Relaxed structures: HfZr3O8

In HfZr3O8, one Zr atom in 6 (site 2 of 2) was replaced by Ti, Y or Nb. All runs used one cell of 24 atoms, in which the atoms and the lattice relaxed.

Ti substituting for Zr (site 2 of 2) in HfZr3O8 (Amm2), 1 in 6, relaxed in r2SCAN (VASP):
{"group": "Imm2", "cell": {"a": 7.197, "b": 7.213, "c": 10.16}, "sites": [["Hf", "2a", 0, 0, 0.4987], ["Hf", "2b", 0, 0.5, 0.4977], ["O", "4c", 0.2096, 0.5, 0.3574], ["O", "4c", 0.2125, 0, 0.1067], ["O", "4c", 0.2155, 0.5, 0.8588], ["O", "4c", 0.2218, 0, 0.6142], ["O", "4d", 0, 0.2117, 0.8916], ["O", "4d", 0, 0.2253, 0.3878], ["O", "4d", 0, 0.2889, 0.143], ["O", "4d", 0, 0.289, 0.6412], ["Ti", "2a", 0, 0, 0], ["Zr", "2b", 0, 0.5, 0.0021], ["Zr", "8e", 0.2485, 0.2527, 0.25]]}

Ti substituting for Zr (site 2 of 2) in HfZr3O8 (Amm2), 1 in 6, relaxed in PBEsol (Quantum ESPRESSO):
{"group": "Imm2", "cell": {"a": 7.161, "b": 7.177, "c": 10.139}, "sites": [["Hf", "2a", 0, 0, 0.501], ["Hf", "2b", 0, 0.5, 0.5021], ["O", "4c", 0.2129, 0.5, 0.6435], ["O", "4c", 0.2147, 0, 0.8945], ["O", "4c", 0.2172, 0.5, 0.1421], ["O", "4c", 0.2258, 0, 0.3869], ["O", "4d", 0, 0.2142, 0.1067], ["O", "4d", 0, 0.2282, 0.6118], ["O", "4d", 0, 0.2854, 0.3579], ["O", "4d", 0, 0.2867, 0.8563], ["Ti", "2a", 0, 0, 0.0003], ["Zr", "2b", 0, 0.5, 0.9977], ["Zr", "8e", 0.2482, 0.2527, 0.7499]]}

Y substituting for Zr (site 2 of 2) in HfZr3O8 (Amm2), 1 in 6, spin-polarized, relaxed in r2SCAN (VASP):
{"group": "Imm2", "cell": {"a": 7.24, "b": 7.298, "c": 10.401}, "sites": [["Hf", "2a", 0, 0, 0.4933], ["Hf", "2b", 0, 0.5, 0.5002], ["O", "4c", 0.2231, 0, 0.6095], ["O", "4c", 0.2242, 0.5, 0.3507], ["O", "4c", 0.2426, 0, 0.0971], ["O", "4c", 0.2488, 0, 0.3486], ["O", "4d", 0, 0.2306, 0.8896], ["O", "4d", 0, 0.2446, 0.4045], ["O", "4d", 0, 0.2563, 0.1524], ["O", "4d", 0, 0.2804, 0.6493], ["Y", "2b", 0, 0.5, 0.0006], ["Zr", "2a", 0, 0, 0], ["Zr", "8e", 0.2481, 0.248, 0.7506]]}

Y substituting for Zr (site 2 of 2) in HfZr3O8 (Amm2), 1 in 6, spin-polarized, relaxed in PBEsol (Quantum ESPRESSO):
{"group": "Imm2", "cell": {"a": 7.223, "b": 7.256, "c": 10.317}, "sites": [["Hf", "2a", 0, 0, 0.4956], ["Hf", "2b", 0, 0.5, 0.5], ["O", "4c", 0.2255, 0.5, 0.3529], ["O", "4c", 0.2267, 0, 0.6116], ["O", "4c", 0.2424, 0, 0.1001], ["O", "4c", 0.2489, 0.5, 0.8503], ["O", "4d", 0, 0.2301, 0.8882], ["O", "4d", 0, 0.2436, 0.4007], ["O", "4d", 0, 0.255, 0.1504], ["O", "4d", 0, 0.2764, 0.647], ["Y", "2b", 0, 0.5, 0.0004], ["Zr", "2a", 0, 0, 0.001], ["Zr", "8e", 0.2483, 0.2481, 0.7502]]}

Nb substituting for Zr (site 2 of 2) in HfZr3O8 (Amm2), 1 in 6, spin-polarized, relaxed in r2SCAN (VASP):
{"group": "Imm2", "cell": {"a": 7.179, "b": 7.183, "c": 10.358}, "sites": [["Hf", "2a", 0, 0, 0.4991], ["Hf", "2b", 0, 0.5, 0.4981], ["Nb", "2a", 0, 0, 0.0024], ["O", "4c", 0.2316, 0.5, 0.3509], ["O", "4c", 0.2377, 0.5, 0.8506], ["O", "4c", 0.2401, 0, 0.6009], ["O", "4c", 0.2415, 0, 0.097], ["O", "4d", 0, 0.2392, 0.9012], ["O", "4d", 0, 0.2422, 0.4007], ["O", "4d", 0, 0.2636, 0.149], ["O", "4d", 0, 0.2664, 0.6492], ["Zr", "2b", 0, 0.5, 0.0009], ["Zr", "8e", 0.2499, 0.2512, 0.2502]]}
